Relaxed structures: ScAlN2

Films of ScAlN2 with (11-20) faces were cut to different thicknesses. Each has the bulk's composition, and bare surfaces. The in-plane lattice was held at the bulk's, and all atoms relaxed.

The (11-20) surface of ScAlN2 (P3m1), 8.4 Å film, relaxed in PBE (Quantum ESPRESSO):
20
Lattice="5.1965 0 0 0 5.7809 0 0 0 19.6814" pbc="T T F"
Sc 2.649 2.91 6.382
N 3.338 4.793 6.424
N 0.671 2.974 6.754
Al 5.077 4.603 6.923
Sc 2.643 0.004 8.083
N 3.287 1.963 8.086
N 0.478 0.038 8.231
Al 5.191 1.946 8.197
N 0.46 2.905 9.841
Sc 2.651 2.898 9.841
Al 5.164 4.831 9.841
N 3.259 4.859 9.841
N 0.478 0.038 11.451
Al 5.191 1.946 11.484
Sc 2.643 0.004 11.599
N 3.287 1.963 11.596
Al 5.077 4.603 12.758
N 0.671 2.974 12.927
Sc 2.649 2.91 13.299
N 3.338 4.793 13.257
